Relaxed structures: Cd4Hg4S5Te3

In Cd4Hg4S5Te3, one Cd atom in 8 (site 1 of 4) was replaced by Zn, In or Sb. All runs used one cell of 32 atoms, in which the atoms and the lattice relaxed.

Cd4Hg4S5Te3 (Pm), relaxed in SOGGA11 (VASP):
{"group": "Pm", "cell": {"a": 7.773, "b": 4.482, "c": 14.947, "beta": 99.95}, "sites": [["Cd", "1a", 0.7452, 0, 0.2373], ["Cd", "1b", 0.0034, 0.5, 0.5161], ["Cd", "1b", 0.243, 0.5, 0.2338], ["Cd", "1b", 0.5271, 0.5, 0.0068], ["Hg", "1a", 0.2475, 0, 0.7437], ["Hg", "1a", 0.505, 0, 0.5135], ["Hg", "1a", 0.9868, 0, 0.0011], ["Hg", "1b", 0.7477, 0.5, 0.7536], ["S", "1a", 0.0567, 0, 0.1816], ["S", "1a", 0.5659, 0, 0.6931], ["S", "1b", 0.06, 0.5, 0.692], ["S", "1b", 0.5633, 0.5, 0.1842], ["S", "1b", 0.8133, 0.5, 0.9377], ["Te", "1a", 0.314, 0, 0.9378], ["Te", "1a", 0.8122, 0, 0.4343], ["Te", "1b", 0.3088, 0.5, 0.4334]]}

Cd4Hg4S5Te3 (Pm), relaxed in optB88-vdW (CP2K):
{"group": "Pm", "cell": {"a": 7.623, "b": 4.415, "c": 14.689, "beta": 100.01}, "sites": [["Cd", "1a", 0.7449, 0, 0.2354], ["Cd", "1b", 0.0025, 0.5, 0.5164], ["Cd", "1b", 0.2424, 0.5, 0.2308], ["Cd", "1b", 0.5269, 0.5, 0.0073], ["Hg", "1a", 0.2452, 0, 0.7393], ["Hg", "1a", 0.5058, 0, 0.5178], ["Hg", "1a", 0.9843, 0, 0.0005], ["Hg", "1b", 0.7487, 0.5, 0.7551], ["S", "1a", 0.058, 0, 0.1833], ["S", "1a", 0.5695, 0, 0.6968], ["S", "1b", 0.0581, 0.5, 0.6922], ["S", "1b", 0.5643, 0.5, 0.1853], ["S", "1b", 0.8139, 0.5, 0.9385], ["Te", "1a", 0.3158, 0, 0.937], ["Te", "1a", 0.8123, 0, 0.433], ["Te", "1b", 0.3075, 0.5, 0.4315]]}

Zn substituting for Cd (site 1 of 4) in Cd4Hg4S5Te3 (Pm), 1 in 8, relaxed in r2SCAN (our DFT code):
32
Lattice="-7.4806 4.3256 0.0035 7.4806 4.3256 -0.0035 2.5001 -4.3256 -14.2144" pbc="T T T"
S 3.743 2.163 -13.376
S 3.719 -2.163 -13.335
Te -0.011 0.002 -13.309
Te 7.47 -0.002 -13.312
Hg 3.783 -2.163 -10.739
Hg 3.779 2.163 -10.748
Hg 0.006 0.004 -10.513
Hg 0.006 4.321 -10.513
S 1.298 -2.163 -9.861
S -2.515 0.005 -9.859
S 4.966 -0.005 -9.863
S 1.295 2.163 -9.827
Cd 1.266 -2.163 -7.36
Hg -2.467 0.046 -7.302
Hg 5.013 -0.046 -7.306
Cd 1.233 2.163 -7.314
Te 2.489 -0.005 -6.164
Te 6.257 2.163 -6.152
Te 2.489 4.33 -6.164
Te -1.214 2.163 -5.98
Cd -4.984 4.325 -3.356
Cd 2.496 4.326 -3.359
Zn -1.236 2.163 -3.263
Cd -1.242 6.488 -3.302
S -3.625 2.163 -2.68
S -0.041 0.115 -2.645
S 3.721 2.163 -2.623
S -0.041 4.21 -2.645
Cd 3.545 2.163 -0.094
Hg -7.38 4.332 -0.05
Hg 0.1 4.319 -0.054
Cd 3.584 6.488 -0.15

Zn substituting for Cd (site 1 of 4) in Cd4Hg4S5Te3 (Pm), 1 in 8, relaxed in PBEsol (our DFT code):
32
Lattice="-7.4096 4.2783 0.0006 7.4096 4.2783 -0.0006 2.471 -4.2783 -14.1055" pbc="T T T"
S 3.704 2.139 -13.265
S 3.681 -2.139 -13.227
Te -0.012 0.001 -13.208
Te 7.397 -0.001 -13.209
Hg 3.74 -2.139 -10.651
Hg 3.737 2.139 -10.658
Hg -0.001 0.005 -10.432
Hg -0.001 4.273 -10.432
S 1.28 -2.139 -9.793
S -2.492 0.005 -9.787
S 4.917 -0.005 -9.787
S 1.277 2.139 -9.759
Cd 1.251 -2.139 -7.318
Hg -2.451 0.04 -7.263
Hg 4.958 -0.04 -7.264
Cd 1.213 2.139 -7.273
Te 2.46 -0.003 -6.11
Te 6.198 2.139 -6.094
Te 2.46 4.282 -6.11
Te -1.209 2.139 -5.936
Cd -4.943 4.277 -3.323
Cd 2.467 4.28 -3.323
Cd -1.229 6.417 -3.266
Zn -1.223 2.139 -3.233
S -3.597 2.139 -2.667
S -0.041 0.11 -2.622
S 3.685 2.139 -2.606
S -0.041 4.169 -2.622
Cd 3.55 6.417 -0.152
Cd 3.513 2.139 -0.095
Hg -7.297 4.283 -0.049
Hg 0.113 4.273 -0.05

Zn substituting for Cd (site 1 of 4) in Cd4Hg4S5Te3 (Pm), 1 in 8, relaxed in SOGGA11 (VASP):
32
Lattice="-7.7272 4.4585 0.0018 7.7272 4.4585 -0.0018 2.5791 -4.4585 -14.6651" pbc="T T T"
S 3.855 -2.229 -13.753
Te 7.723 0.002 -13.751
S 3.869 2.229 -13.798
Te -0.004 -0.002 -13.749
Hg 3.891 -2.229 -11.058
Hg 3.904 2.229 -11.057
Hg 0 0.012 -10.898
Hg 0 4.447 -10.898
S 1.321 -2.229 -10.165
S -2.583 0.008 -10.139
S 5.144 -0.008 -10.141
S 1.318 2.229 -10.122
Cd 1.31 -2.229 -7.591
Hg -2.558 0.032 -7.491
Hg 5.169 -0.032 -7.493
Cd 1.264 2.229 -7.528
Te 2.568 -0.005 -6.37
Te 6.471 2.229 -6.359
Te 2.568 4.464 -6.37
Te -1.269 2.229 -6.181
Cd 2.585 4.445 -3.489
Cd -5.142 4.472 -3.487
Zn -1.28 2.229 -3.396
Cd -1.297 6.688 -3.442
S -3.752 2.229 -2.756
S -0.039 0.115 -2.722
S 3.848 2.229 -2.69
S -0.039 4.344 -2.722
Cd 3.7 6.688 -0.151
Cd 3.671 2.229 -0.084
Hg 0.097 4.446 -0.064
Hg -7.63 4.471 -0.063

Zn substituting for Cd (site 1 of 4) in Cd4Hg4S5Te3 (Pm), 1 in 8, relaxed in HSE06 (our DFT code):
32
Lattice="-7.4905 4.3271 0.0046 7.4905 4.3271 -0.0046 2.5055 -4.3271 -14.2028" pbc="T T T"
S 3.73 -2.164 -13.315
Te -0.003 0 -13.306
Te 7.487 0 -13.31
S 3.744 2.164 -13.349
Hg 3.783 -2.164 -10.716
Hg 3.784 2.164 -10.718
Hg 0.002 0.005 -10.525
Hg 0.002 4.322 -10.525
S 1.293 -2.164 -9.862
S -2.513 0.006 -9.844
S 4.978 -0.006 -9.849
S 1.29 2.164 -9.83
Cd 1.273 -2.164 -7.356
Hg -2.474 0.036 -7.275
Hg 5.017 -0.036 -7.28
Cd 1.236 2.164 -7.31
Te 2.492 -0.003 -6.171
Te 6.274 2.164 -6.156
Te 2.492 4.33 -6.171
Te -1.215 2.164 -5.996
Cd -4.988 4.329 -3.369
Cd 2.503 4.325 -3.374
Zn -1.234 2.164 -3.269
Cd -1.245 6.491 -3.312
S -3.646 2.164 -2.669
S -0.027 0.1 -2.624
S 3.728 2.164 -2.621
S -0.027 4.227 -2.624
Cd 3.552 2.164 -0.092
Cd 3.58 6.491 -0.14
Hg -7.387 4.336 -0.04
Hg 0.103 4.319 -0.045

Zn substituting for Cd (site 1 of 4) in Cd4Hg4S5Te3 (Pm), 1 in 8, relaxed in optB88-vdW (CP2K):
32
Lattice="-7.5755 4.3906 0.0036 7.5755 4.3906 -0.0036 2.532 -4.3906 -14.4402" pbc="T T T"
S 3.766 -2.195 -13.558
S 3.801 2.195 -13.608
Te -0.014 0.002 -13.51
Te 7.561 -0.002 -13.514
Hg 3.822 -2.195 -10.923
Hg 3.817 2.195 -10.943
Hg 0.011 0.002 -10.656
Hg 0.011 4.389 -10.656
S 1.317 -2.195 -9.99
S -2.556 0.003 -10.036
S 5.02 -0.003 -10.039
S 1.314 2.195 -9.968
Cd 1.293 -2.195 -7.456
Hg 5.074 -0.039 -7.452
Hg -2.502 0.039 -7.448
Cd 1.256 2.195 -7.425
Te 2.519 0 -6.24
Te 6.336 2.195 -6.234
Te 2.519 4.391 -6.24
Te -1.234 2.195 -6.081
Cd -5.047 4.39 -3.388
Cd 2.529 4.391 -3.392
Zn -1.25 2.195 -3.329
Cd -1.263 6.586 -3.342
S -0.047 0.115 -2.71
S -3.674 2.195 -2.724
S 3.767 2.195 -2.655
S -0.047 4.276 -2.71
Cd 3.648 6.586 -0.153
Cd 3.596 2.195 -0.085
Hg -7.47 4.395 -0.068
Hg 0.105 4.386 -0.071

In substituting for Cd (site 1 of 4) in Cd4Hg4S5Te3 (Pm), 1 in 8, relaxed in r2SCAN (our DFT code):
32
Lattice="-7.551 4.3711 -0.0098 7.551 4.3711 0.0098 2.4984 -4.3711 -14.2521" pbc="T T T"
Hg -4.92 0.02 -14.179
Hg 2.631 -0.02 -14.17
S 3.773 -2.186 -13.355
S 3.762 2.186 -13.405
Te -0.03 0.006 -13.349
Te 7.521 -0.006 -13.339
Hg 3.797 2.186 -10.754
Hg -3.751 2.186 -10.7
Hg -0.005 0.015 -10.511
Hg -0.005 4.356 -10.511
S 1.283 -2.186 -9.908
S -2.55 -0.004 -9.932
S 5.001 0.004 -9.922
S 1.291 2.186 -9.87
Cd 1.277 -2.186 -7.408
Hg 4.988 0.079 -7.383
Cd 1.25 2.186 -7.354
Hg 4.988 4.292 -7.383
Te 2.481 -0.004 -6.188
Te -1.31 2.186 -6.207
Te 6.327 2.186 -6.155
Te 2.481 4.376 -6.188
In -1.234 2.186 -3.361
Cd 2.516 4.349 -3.378
Cd -5.035 4.394 -3.387
Cd -1.274 6.557 -3.311
S -3.76 2.186 -2.667
S 0.001 0.03 -2.604
S 3.75 2.186 -2.637
S 0.001 4.341 -2.604
Cd 3.607 2.186 -0.089
Cd 3.624 6.557 -0.077

In substituting for Cd (site 1 of 4) in Cd4Hg4S5Te3 (Pm), 1 in 8, relaxed in PBEsol (our DFT code):
32
Lattice="-7.4822 4.3264 -0.0101 7.4822 4.3264 0.0101 2.4749 -4.3264 -14.1266" pbc="T T T"
Hg -4.869 0.015 -14.072
Hg 2.613 -0.015 -14.062
S 3.721 2.163 -13.266
S 3.732 -2.163 -13.231
Te -0.029 0.005 -13.234
Te 7.454 -0.005 -13.224
Hg -3.718 2.163 -10.613
Hg 3.758 2.163 -10.646
Hg -0.009 0.013 -10.428
Hg -0.009 4.314 -10.428
S 1.271 -2.163 -9.827
S -2.527 -0.004 -9.841
S 4.955 0.004 -9.831
S 1.276 2.163 -9.79
Cd 1.263 -2.163 -7.348
Hg 4.943 0.07 -7.312
Cd 1.244 2.163 -7.297
Hg 4.943 4.257 -7.312
Te -1.291 2.163 -6.16
Te 2.455 -0.006 -6.132
Te 6.271 2.163 -6.1
Te 2.455 4.332 -6.132
Cd -4.987 4.347 -3.356
In -1.224 2.163 -3.322
Cd 2.495 4.305 -3.346
Cd -1.261 6.49 -3.286
S 0.013 0.01 -2.572
S -3.745 2.163 -2.636
S 3.718 2.163 -2.615
S 0.013 4.316 -2.572
Cd 3.57 2.163 -0.088
Cd 3.581 6.49 -0.073

In substituting for Cd (site 1 of 4) in Cd4Hg4S5Te3 (Pm), 1 in 8, relaxed in SOGGA11 (VASP):
32
Lattice="-7.7937 4.4963 -0.0146 7.7937 4.4963 0.0146 2.5703 -4.4963 -14.7945" pbc="T T T"
Hg -5.089 0.011 -14.742
Hg 2.704 -0.011 -14.728
S 3.884 -2.248 -13.865
Te -0.028 0.005 -13.872
Te 7.766 -0.005 -13.858
S 3.886 2.248 -13.902
Hg -3.887 2.248 -11.102
Hg 3.907 2.248 -11.121
Hg -0.016 0.011 -10.972
Hg -0.016 4.485 -10.972
S -2.624 0.003 -10.26
S 1.301 -2.248 -10.245
S 5.17 -0.003 -10.245
S 1.299 2.248 -10.217
Cd 1.291 -2.248 -7.667
Hg 5.162 0.043 -7.638
Cd 1.295 2.248 -7.627
Hg 5.162 4.453 -7.638
Te 2.574 -0.009 -6.435
Te -1.332 2.248 -6.412
Te 6.499 2.248 -6.407
Te 2.574 4.505 -6.435
Cd -5.199 4.537 -3.557
In -1.284 2.248 -3.49
Cd 2.594 4.456 -3.543
Cd -1.332 6.745 -3.495
S -3.868 2.248 -2.759
S -0.011 0.045 -2.716
S 3.869 2.248 -2.715
S -0.011 4.452 -2.716
Cd 3.717 2.248 -0.08
Cd 3.739 6.745 -0.076

In substituting for Cd (site 1 of 4) in Cd4Hg4S5Te3 (Pm), 1 in 8, relaxed in HSE06 (our DFT code):
32
Lattice="-7.5559 4.3671 -0.0064 7.5559 4.3671 0.0064 2.5063 -4.3671 -14.2647" pbc="T T T"
Hg -4.917 0.015 -14.187
Hg 2.639 -0.015 -14.18
S 3.777 -2.184 -13.368
Te -0.017 0.005 -13.363
Te 7.539 -0.005 -13.357
S 3.771 2.184 -13.41
Hg -3.753 2.184 -10.706
Hg 3.796 2.184 -10.742
Hg -0.008 0.01 -10.534
Hg -0.008 4.357 -10.534
S 1.284 -2.184 -9.918
S -2.544 -0.001 -9.922
S 5.012 0.001 -9.916
S 1.285 2.184 -9.886
Cd 1.274 -2.184 -7.417
Hg 4.998 0.064 -7.378
Cd 1.267 2.184 -7.371
Hg 4.998 4.303 -7.378
Te 2.49 -0.008 -6.202
Te -1.289 2.184 -6.201
Te 6.329 2.184 -6.174
Te 2.49 4.375 -6.202
In -1.238 2.184 -3.36
Cd 2.519 4.338 -3.392
Cd -5.037 4.396 -3.399
Cd -1.28 6.551 -3.331
S -3.752 2.184 -2.669
S -0.003 0.04 -2.606
S 3.755 2.184 -2.635
S -0.003 4.327 -2.606
Cd 3.608 2.184 -0.081
Cd 3.626 6.551 -0.074

In substituting for Cd (site 1 of 4) in Cd4Hg4S5Te3 (Pm), 1 in 8, relaxed in optB88-vdW (CP2K):
32
Lattice="-7.6596 4.4364 -0.0071 7.6596 4.4364 0.0071 2.5396 -4.4364 -14.4478" pbc="T T T"
Hg -4.984 0.026 -14.399
Hg 2.676 -0.026 -14.392
S 3.821 2.218 -13.596
S 3.844 -2.218 -13.543
Te -0.029 0.008 -13.53
Te 7.63 -0.008 -13.523
Hg -3.808 2.218 -10.855
Hg 3.848 2.218 -10.922
Hg -0.001 0.023 -10.646
Hg -0.001 4.413 -10.646
S -2.589 -0.007 -10.077
S 5.07 0.007 -10.07
S 1.304 -2.218 -10.037
S 1.32 2.218 -9.984
Cd 1.318 -2.218 -7.504
Hg 5.057 0.096 -7.485
Hg 5.057 4.34 -7.485
Cd 1.255 2.218 -7.432
Te 2.511 0 -6.263
Te -1.342 2.218 -6.292
Te 2.511 4.437 -6.263
Te 6.446 2.218 -6.229
In -1.25 2.218 -3.404
Cd 2.56 4.421 -3.418
Cd -5.099 4.452 -3.425
Cd -1.296 6.655 -3.351
S 0.01 0.015 -2.651
S -3.824 2.218 -2.69
S 3.805 2.218 -2.68
S 0.01 4.421 -2.651
Cd 3.667 2.218 -0.099
Cd 3.678 6.655 -0.068

Sb substituting for Cd (site 1 of 4) in Cd4Hg4S5Te3 (Pm), 1 in 8, relaxed in r2SCAN (our DFT code):
32
Lattice="-7.651 4.3913 -0.0363 7.651 4.3913 0.0363 2.4821 -4.3913 -14.0714" pbc="T T T"
Hg -4.986 -0.016 -13.974
Hg 2.665 0.016 -13.938
Te -0.072 -0.022 -13.303
Te 7.579 0.022 -13.267
S 3.796 -2.196 -13.239
S 3.745 2.196 -13.119
Hg -3.843 2.196 -10.605
Hg -0.047 0.02 -10.469
Hg -0.047 4.371 -10.469
Hg 3.801 2.196 -10.432
S 1.261 -2.196 -9.885
S -2.593 0.028 -9.809
S 5.058 -0.028 -9.773
S 1.214 2.196 -9.737
Cd 1.304 -2.196 -7.396
Hg 5.063 0.068 -7.234
Cd 1.102 2.196 -7.217
Hg 5.063 4.323 -7.234
Te 2.483 0.011 -6.201
Te 2.483 4.38 -6.201
Te 6.447 2.196 -6.107
Te -1.399 2.196 -5.833
Cd -5.09 4.43 -3.447
Cd 2.561 4.353 -3.411
Cd -1.289 6.587 -3.31
Sb -1.255 2.196 -2.919
S -4.07 2.196 -2.671
S 3.816 2.196 -2.667
S 0.103 -0.086 -2.587
S 0.103 4.477 -2.587
Cd 3.671 2.196 -0.101
Cd 3.567 6.587 -0.07

Sb substituting for Cd (site 1 of 4) in Cd4Hg4S5Te3 (Pm), 1 in 8, relaxed in PBEsol (our DFT code):
32
Lattice="-7.5602 4.3476 -0.0366 7.5602 4.3476 0.0366 2.4514 -4.3476 -13.9454" pbc="T T T"
Hg -4.908 -0.013 -13.888
Hg 2.652 0.013 -13.851
Te -0.06 -0.027 -13.187
Te 7.5 0.027 -13.151
S 3.753 -2.174 -13.107
S 3.694 2.174 -12.989
Hg -3.798 2.174 -10.512
Hg -0.05 0.015 -10.381
Hg -0.05 4.332 -10.381
Hg 3.75 2.174 -10.341
S 1.244 -2.174 -9.794
S -2.566 0.026 -9.72
S 4.994 -0.026 -9.684
S 1.195 2.174 -9.658
Cd 1.286 -2.174 -7.324
Hg -2.544 -0.038 -7.199
Hg 5.016 0.038 -7.162
Cd 1.061 2.174 -7.157
Te 2.447 0.019 -6.152
Te 2.447 4.328 -6.152
Te 6.364 2.174 -6.055
Te -1.397 2.174 -5.769
Cd 2.529 4.304 -3.393
Cd -5.031 4.391 -3.43
Cd -1.281 6.521 -3.292
Sb -1.263 2.174 -2.83
S -4.009 2.174 -2.651
S 0.107 -0.11 -2.551
S 3.765 2.174 -2.637
S 0.107 4.457 -2.551
Cd 3.637 2.174 -0.095
Cd 3.523 6.521 -0.065

Sb substituting for Cd (site 1 of 4) in Cd4Hg4S5Te3 (Pm), 1 in 8, relaxed in SOGGA11 (VASP):
32
Lattice="-7.8394 4.4912 -0.0375 7.8394 4.4912 0.0375 2.5437 -4.4912 -14.6437" pbc="T T T"
Hg -5.139 0.046 -14.641
Hg 2.7 -0.046 -14.603
Te -0.048 -0.02 -13.819
Te 7.792 0.02 -13.782
S 3.909 -2.246 -13.744
S 3.854 2.246 -13.727
Hg -3.938 2.246 -10.985
Hg 3.918 2.246 -11.006
Hg -0.039 0.021 -10.923
Hg -0.039 4.471 -10.923
S 1.287 -2.246 -10.19
S -2.653 0.011 -10.181
S 5.187 -0.011 -10.143
S 1.266 2.246 -10.145
Cd 1.27 -2.246 -7.599
Hg -2.613 0.068 -7.542
Cd 1.163 2.246 -7.544
Hg -2.613 4.423 -7.542
Te 2.562 0.011 -6.439
Te 6.507 2.246 -6.376
Te 2.562 4.48 -6.439
Te -1.37 2.246 -6.146
Cd 2.597 0.045 -3.579
Cd 2.597 4.446 -3.579
Cd -1.353 6.737 -3.523
S -4.111 2.246 -2.756
Sb -1.35 2.246 -2.821
S 0.057 -0.057 -2.663
S 3.889 2.246 -2.743
S 0.057 4.548 -2.663
Cd 3.773 2.246 -0.116
Cd 3.724 6.737 -0.098

Sb substituting for Cd (site 1 of 4) in Cd4Hg4S5Te3 (Pm), 1 in 8, relaxed in HSE06 (our DFT code):
32
Lattice="-7.6807 4.3728 -0.0249 7.6807 4.3728 0.0249 2.5129 -4.3728 -14.1266" pbc="T T T"
Hg -5.023 0 -14.024
Hg 2.658 0 -13.999
S 3.829 -2.186 -13.281
Te -0.054 -0.024 -13.317
Te 7.626 0.024 -13.292
S 3.762 2.186 -13.204
Hg -3.84 2.186 -10.618
Hg -0.035 0.014 -10.479
Hg 3.826 2.186 -10.513
Hg -0.035 4.358 -10.479
S 1.29 -2.186 -9.903
S -2.578 0.02 -9.827
S 5.103 -0.02 -9.802
S 1.25 2.186 -9.785
Cd 1.311 -2.186 -7.415
Hg 5.076 0.078 -7.273
Cd 1.202 2.186 -7.273
Hg 5.076 4.294 -7.273
Te 2.524 -0.003 -6.206
Te 2.524 4.376 -6.206
Te 6.481 2.186 -6.139
Te -1.334 2.186 -5.921
Cd 2.571 4.336 -3.41
Cd -5.109 4.41 -3.435
Cd -1.298 6.559 -3.334
Sb -1.252 2.186 -3.043
S -4.122 2.186 -2.653
S 3.841 2.186 -2.662
S 0.093 -0.041 -2.61
S 0.093 4.414 -2.61
Cd 3.683 2.186 -0.091
Cd 3.578 6.559 -0.074

Sb substituting for Cd (site 1 of 4) in Cd4Hg4S5Te3 (Pm), 1 in 8, relaxed in optB88-vdW (CP2K):
32
Lattice="-7.7562 4.4627 -0.0295 7.7562 4.4627 0.0295 2.5297 -4.4627 -14.2835" pbc="T T T"
Hg -5.039 -0.014 -14.214
Hg 2.717 0.014 -14.185
Te -0.064 -0.016 -13.489
Te 7.693 0.016 -13.459
S 3.864 -2.231 -13.445
S 3.809 2.231 -13.323
Hg 3.857 -2.231 -10.746
Hg -0.031 0.029 -10.605
Hg 3.858 2.231 -10.608
Hg -0.031 4.433 -10.605
S 1.284 -2.231 -10.018
S -2.624 0.029 -9.967
S 5.132 -0.029 -9.937
S 1.249 2.231 -9.848
Cd 1.354 -2.231 -7.503
Hg 5.122 0.111 -7.365
Hg 5.122 4.352 -7.365
Cd 1.116 2.231 -7.295
Te 2.514 0.014 -6.273
Te 2.514 4.449 -6.273
Te 6.571 2.231 -6.187
Te -1.443 2.231 -5.968
Cd -5.146 4.494 -3.477
Cd 2.61 4.432 -3.448
Cd -1.322 6.694 -3.351
Sb -1.262 2.231 -3.036
S -4.098 2.231 -2.684
S 3.864 2.231 -2.699
S 0.111 -0.11 -2.64
S 0.111 4.573 -2.64
Cd 3.724 2.231 -0.096
Cd 3.626 6.694 -0.042
